Relaxed structures: Hf3S4SeTe

Biaxial strain was applied to Hf3S4SeTe in the (0001) plane. Positive strain is tensile. The atoms and the rest of the lattice relaxed, so that the only stress is the imposed one.

Hf3S4SeTe (P3m1), relaxed in rev-vdW-DF2 (VASP):
{"group": "P3m1", "cell": {"a": 3.665, "c": 18.234}, "sites": [["Hf", "1b", "1/3", "2/3", 0.0108], ["Hf", "1b", "1/3", "2/3", 0.328], ["Hf", "1b", "1/3", "2/3", 0.6544], ["S", "1a", 0, 0, 0.2496], ["S", "1a", 0, 0, 0.9318], ["S", "1c", "2/3", "1/3", 0.089], ["S", "1c", "2/3", "1/3", 0.4067], ["Se", "1a", 0, 0, 0.5684], ["Te", "1c", "2/3", "1/3", 0.7613]]}

Hf3S4SeTe (P3m1), -0.8% biaxial strain in the (0001) plane, relaxed in r2SCAN+D3(BJ) (VASP):
{"group": "P3m1", "cell": {"a": 3.653, "c": 18.391}, "sites": [["Hf", "1b", "1/3", "2/3", 0.0108], ["Hf", "1b", "1/3", "2/3", 0.3281], ["Hf", "1b", "1/3", "2/3", 0.6543], ["S", "1a", 0, 0, 0.251], ["S", "1a", 0, 0, 0.9333], ["S", "1c", "2/3", "1/3", 0.0878], ["S", "1c", "2/3", "1/3", 0.4055], ["Se", "1a", 0, 0, 0.57], ["Te", "1c", "2/3", "1/3", 0.7592]]}

Hf3S4SeTe (P3m1), -0.8% biaxial strain in the (0001) plane, relaxed in rev-vdW-DF2 (VASP):
{"group": "P3m1", "cell": {"a": 3.636, "c": 18.29}, "sites": [["Hf", "1b", "1/3", "2/3", 0.0107], ["Hf", "1b", "1/3", "2/3", 0.328], ["Hf", "1b", "1/3", "2/3", 0.6545], ["S", "1a", 0, 0, 0.2492], ["S", "1a", 0, 0, 0.9312], ["S", "1c", "2/3", "1/3", 0.0895], ["S", "1c", "2/3", "1/3", 0.4073], ["Se", "1a", 0, 0, 0.568], ["Te", "1c", "2/3", "1/3", 0.7616]]}

Hf3S4SeTe (P3m1), +0.8% biaxial strain in the (0001) plane, relaxed in r2SCAN+D3(BJ) (VASP):
{"group": "P3m1", "cell": {"a": 3.712, "c": 18.242}, "sites": [["Hf", "1b", "1/3", "2/3", 0.0107], ["Hf", "1b", "1/3", "2/3", 0.328], ["Hf", "1b", "1/3", "2/3", 0.6546], ["S", "1a", 0, 0, 0.2518], ["S", "1a", 0, 0, 0.9341], ["S", "1c", "2/3", "1/3", 0.0868], ["S", "1c", "2/3", "1/3", 0.4045], ["Se", "1a", 0, 0, 0.5712], ["Te", "1c", "2/3", "1/3", 0.7583]]}

Hf3S4SeTe (P3m1), +0.8% biaxial strain in the (0001) plane, relaxed in rev-vdW-DF2 (VASP):
{"group": "P3m1", "cell": {"a": 3.694, "c": 18.175}, "sites": [["Hf", "1b", "1/3", "2/3", 0.0108], ["Hf", "1b", "1/3", "2/3", 0.3279], ["Hf", "1b", "1/3", "2/3", 0.6544], ["S", "1a", 0, 0, 0.2501], ["S", "1a", 0, 0, 0.9323], ["S", "1c", "2/3", "1/3", 0.0885], ["S", "1c", "2/3", "1/3", 0.4062], ["Se", "1a", 0, 0, 0.5688], ["Te", "1c", "2/3", "1/3", 0.761]]}

Hf3S4SeTe (P3m1), +1.6% biaxial strain in the (0001) plane, relaxed in r2SCAN+D3(BJ) (VASP):
{"group": "P3m1", "cell": {"a": 3.741, "c": 18.17}, "sites": [["Hf", "1b", "1/3", "2/3", 0.0106], ["Hf", "1b", "1/3", "2/3", 0.328], ["Hf", "1b", "1/3", "2/3", 0.6546], ["S", "1a", 0, 0, 0.2523], ["S", "1a", 0, 0, 0.9345], ["S", "1c", "2/3", "1/3", 0.0863], ["S", "1c", "2/3", "1/3", 0.404], ["Se", "1a", 0, 0, 0.5716], ["Te", "1c", "2/3", "1/3", 0.7579]]}

Hf3S4SeTe (P3m1), +1.6% biaxial strain in the (0001) plane, relaxed in rev-vdW-DF2 (VASP):
{"group": "P3m1", "cell": {"a": 3.724, "c": 18.102}, "sites": [["Hf", "1b", "1/3", "2/3", 0.0108], ["Hf", "1b", "1/3", "2/3", 0.3278], ["Hf", "1b", "1/3", "2/3", 0.6545], ["S", "1a", 0, 0, 0.2504], ["S", "1a", 0, 0, 0.9328], ["S", "1c", "2/3", "1/3", 0.0881], ["S", "1c", "2/3", "1/3", 0.4056], ["Se", "1a", 0, 0, 0.5694], ["Te", "1c", "2/3", "1/3", 0.7606]]}

Hf3S4SeTe (P3m1), +1.6% biaxial strain in the (0001) plane, other dimensions held, relaxed in r2SCAN+D3(BJ) (VASP):
{"group": "P3m1", "cell": {"a": 3.741, "c": 18.305}, "sites": [["Hf", "1b", "1/3", "2/3", 0.0105], ["Hf", "1b", "1/3", "2/3", 0.3281], ["Hf", "1b", "1/3", "2/3", 0.6547], ["S", "1a", 0, 0, 0.2528], ["S", "1a", 0, 0, 0.935], ["S", "1c", "2/3", "1/3", 0.0858], ["S", "1c", "2/3", "1/3", 0.4036], ["Se", "1a", 0, 0, 0.5722], ["Te", "1c", "2/3", "1/3", 0.7573]]}

Hf3S4SeTe (P3m1), +1.6% biaxial strain in the (0001) plane, other dimensions held, relaxed in rev-vdW-DF2 (VASP):
{"group": "P3m1", "cell": {"a": 3.724, "c": 18.234}, "sites": [["Hf", "1b", "1/3", "2/3", 0.0107], ["Hf", "1b", "1/3", "2/3", 0.328], ["Hf", "1b", "1/3", "2/3", 0.6544], ["S", "1a", 0, 0, 0.2511], ["S", "1a", 0, 0, 0.9332], ["S", "1c", "2/3", "1/3", 0.0875], ["S", "1c", "2/3", "1/3", 0.4053], ["Se", "1a", 0, 0, 0.5699], ["Te", "1c", "2/3", "1/3", 0.76]]}
